Relaxed structures: CaF2

One point defect at a time was put into CaF2: F vacancy; Ca vacancy; F interstitial. The perfect cell has 24 atoms. Its lattice was held, and the atoms relaxed.

A neutral F vacancy in CaF2 (Fm-3m), 24-atom cell, spin-polarized, relaxed in PBEsol (Quantum ESPRESSO):
{"group": "F-43m", "cell": {"a": 10.837}, "sites": [["Ca", "16e", 0.1241, 0.1241, 0.6241], ["Ca", "16e", 0.1246, 0.1246, 0.1246], ["F", "4a", 0, 0, 0], ["F", "4b", 0, 0, 0.5], ["F", "4c", 0.25, 0.25, 0.25], ["F", "24f", 0, 0, 0.2502], ["F", "24g", 0.0017, 0.25, 0.75]]}

A neutral F vacancy in CaF2 (Fm-3m), 24-atom cell, spin-polarized, relaxed in WC (SIESTA) (doubtful):
{"group": "F-43m", "cell": {"a": 10.832}, "sites": [["Ca", "16e", 0.1238, 0.1238, 0.6238], ["Ca", "16e", 0.1245, 0.1245, 0.1245], ["F", "4a", 0, 0, 0], ["F", "4b", 0, 0, 0.5], ["F", "4c", 0.25, 0.25, 0.25], ["F", "24f", 0, 0, 0.2502], ["F", "24g", 0.0023, 0.25, 0.75]]}

A neutral Ca vacancy in CaF2 (Fm-3m), 24-atom cell, spin-polarized, relaxed in PBEsol (Quantum ESPRESSO):
{"group": "Fm-3m", "cell": {"a": 10.837}, "sites": [["Ca", "4b", 0, 0, 0.5], ["Ca", "24d", 0, 0.25, 0.25], ["F", "32f", 0.1234, 0.1234, 0.3766], ["F", "32f", 0.1331, 0.1331, 0.1331]]}

A neutral Ca vacancy in CaF2 (Fm-3m), 24-atom cell, spin-polarized, relaxed in WC (SIESTA):
{"group": "Fm-3m", "cell": {"a": 10.832}, "sites": [["Ca", "4b", 0, 0, 0.5], ["Ca", "24d", 0, 0.25, 0.25], ["F", "32f", 0.1236, 0.1236, 0.3764], ["F", "32f", 0.1325, 0.1325, 0.1325]]}

A neutral F interstitial in CaF2 (Fm-3m), 24-atom cell, spin-polarized, relaxed in PBEsol (Quantum ESPRESSO):
{"group": "Fm-3m", "cell": {"a": 10.837}, "sites": [["Ca", "8c", 0.25, 0.25, 0.25], ["Ca", "24e", 0, 0, 0.2521], ["F", "4b", 0, 0, 0.5], ["F", "32f", 0.124, 0.124, 0.124], ["F", "32f", 0.1294, 0.1294, 0.3706]]}

A neutral F interstitial in CaF2 (Fm-3m), 24-atom cell, spin-polarized, relaxed in WC (SIESTA):
{"group": "Fm-3m", "cell": {"a": 10.832}, "sites": [["Ca", "8c", 0.25, 0.25, 0.25], ["Ca", "24e", 0, 0, 0.2523], ["F", "4b", 0, 0, 0.5], ["F", "32f", 0.1242, 0.1242, 0.1242], ["F", "32f", 0.1292, 0.1292, 0.3708]]}
